Relaxed structures: CdZnSSe

The amount of Tl in strained CdZnSSe was varied, by putting it in place of one Cd atom (next to 4 Se) in cells of 32 and 16 atoms. In each cell the atoms and the lattice normal to the strained plane relaxed.

CdZnSSe (Cm), under +1.5% of biaxial strain in the (11-20) plane (on the ordered crystal's own axes), relaxed in LDA (VASP):
{"group": "Cm", "cell": {"a": 7.008, "b": 3.927, "c": 13.458, "beta": 90.0}, "sites": [["Cd", "2a", 0.3334, 0, 0.9848], ["Cd", "2a", 0.4999, 0.5, 0.2637], ["S", "2a", 0.0047, 0, 0.914], ["S", "2a", 0.3301, 0, 0.6915], ["Se", "2a", 0.004, 0, 0.4575], ["Se", "2a", 0.3283, 0, 0.1786], ["Zn", "2a", 0.3339, 0, 0.5193], ["Zn", "2a", 0.4989, 0.5, 0.7423]]}

Tl substituting for Cd (next to 4 Se) in CdZnSSe (Cm), under +1.5% of biaxial strain in the (11-20) plane (on the ordered crystal's own axes), 12.5% Tl, spin-polarized, relaxed in LDA (VASP):
32
Lattice="0 0 7.9077 0 -7.0077 -3.9538 13.4577 0 -3.9538" pbc="T T T"
Cd 3.552 -7.002 -3.962
Se 6.159 -6.98 -3.955
Cd 13.171 -4.677 -3.981
S 12.29 -6.997 -3.935
Zn 7.039 -4.682 -3.925
S 9.344 -4.703 -3.934
Cd 3.552 -3.522 -1.977
Se 6.16 -3.487 -1.977
Zn 10.012 -3.507 -1.977
S 12.315 -3.471 -1.977
Zn 6.992 -1.166 -1.977
S 9.306 -1.188 -1.977
Cd 13.2 -1.143 -1.977
Se 2.318 -4.741 -0.068
Cd 3.552 -7.002 0.008
Se 6.159 -6.98 0.001
S 12.29 -6.997 -0.019
Zn 7.039 -4.682 -0.029
S 9.344 -4.703 -0.02
Cd 13.171 -4.677 0.027
Zn 9.99 -0.013 0.006
Tl 3.584 -3.503 1.977
Se 6.394 -3.482 1.977
Zn 9.93 -3.502 1.977
S 12.247 -3.451 1.977
S 9.319 -1.164 1.977
Cd 13.269 -1.178 1.977
Se 2.341 -1.104 1.977
Zn 7.016 -1.129 1.977
Zn 9.99 -0.013 3.948
Se 2.318 -4.741 4.022
Se 2.425 -1.208 5.931

Tl substituting for Cd (next to 4 Se) in CdZnSSe (Cm), under +1.5% of biaxial strain in the (11-20) plane (on the ordered crystal's own axes), 25% Tl, relaxed in LDA (VASP):
16
Lattice="0 0 -3.8651 0 3.5038 -1.9326 26.9155 0 0" pbc="T T T"
Se 2.416 1.887 -3.865
S 9.334 1.924 -3.865
Cd 13.389 1.926 -3.865
Zn 20.466 1.925 -3.865
S 22.768 1.882 -3.865
Cd 26.735 1.924 -3.865
Zn 7.035 1.958 -3.865
Tl 17.093 2.81 -3.865
Se 15.423 1.557 -1.933
Cd 3.591 3.109 -1.933
Zn 10.038 3.119 -1.933
Se 19.541 3.144 -1.933
Zn 23.458 3.078 -1.933
S 25.76 3.142 -1.933
Se 6.181 3.163 -1.933
S 12.329 3.161 -1.933
